In3WO3F3 (R3)

This crystal was modelled from Tl3WO3F3 (R3) by replacing Tl by In.

Method
The geometry is from r2SCAN (VASP, 520 eV cutoff) under symmetry constraints. Single-point runs followed with the hybrid r2SCANh (VASP).

Computing times, on virtual CPUs of a shared Intel Xeon server
Method | k-points | One run
r2SCAN (VASP) | 5×5×5 | not given
rSCAN (GPAW) | 5×5×5 | 7.6 min on 4 CPUs
r2SCANh (VASP) | 3×3×3 | not given
One run is the wall time to compute the 10-atom cell from scratch, at fixed geometry with those k-points, plus any analysis of its bands, orbitals and charges, which differs between methods.

A machine-learned potential finds that this structure, once disturbed, distorts and gains at least 20 meV per atom. The r2SCANh k-mesh misses a band edge, which was reached by a step of 0.22 eV along the r2SCAN bands. Spin-orbit coupling is left out of the properties listed below, though the crystal holds W. Optical values are for the mean permittivity over polarisations, from direct transitions, broadened by 0.1 eV or more, and lack excitons, local fields and phonons. They have a k-mesh of their own (8×8×8), which can leave them a few per cent off. For r2SCANh they come from the transitions of r2SCAN, all moved by the difference between the direct gaps, which can jump by a few tenths of an eV where that gap changes its k-point or its bands. The onset of absorption is not the band gap. In tests on known crystals, it was typically 23% too low in PBEsol and 8% too low in r2SCAN. r2SCANh is a global hybrid on r2SCAN.

Structure
The crystal is trigonal (R3). Its primitive cell in JSON:
{"lattice_angstrom": [[3.3008, 1.9057, 4.6093], [-3.3008, 1.9057, 4.6093], [0.0, -3.8115, 4.6093]], "species": ["O", "O", "O", "F", "F", "F", "W", "In", "In", "In"], "fractional": [[0.5489, 0.8436, 0.0304], [0.0304, 0.5489, 0.8436], [0.8436, 0.0304, 0.5489], [0.4278, 0.8734, 0.6234], [0.6234, 0.4278, 0.8734], [0.8734, 0.6234, 0.4278], [0.7503, 0.7503, 0.7503], [0.0061, 0.0061, 0.0061], [0.246, 0.246, 0.246], [0.4898, 0.4898, 0.4898]]}

Stability
At 0 K, the machine-learned potential PET-OMat-S finds it unstable, with imaginary vibration at the zone centre (down to 38i cm⁻¹).

Properties
Band gap (eV): r2SCAN gives 1.80, r2SCANh gives 2.31
Formation energy (eV/atom): r2SCAN gives −1.955
Volume per atom (Å³): r2SCAN gives 17.40
Onset of strong absorption (10 per μm), in eV: r2SCAN gives 2.38, r2SCANh gives 2.88

In r2SCAN the gap is indirect; the valence edge is mainly In s and O p. LDA in the program Quantum ESPRESSO disagrees on the volume per atom, giving 15.98 Å³. The machine-learned potential PET-OMat-S disagrees on the volume per atom, giving 18.62 Å³. The hybrid HSE06 in the program VASP has no result, as it relaxes the crystal to another structure.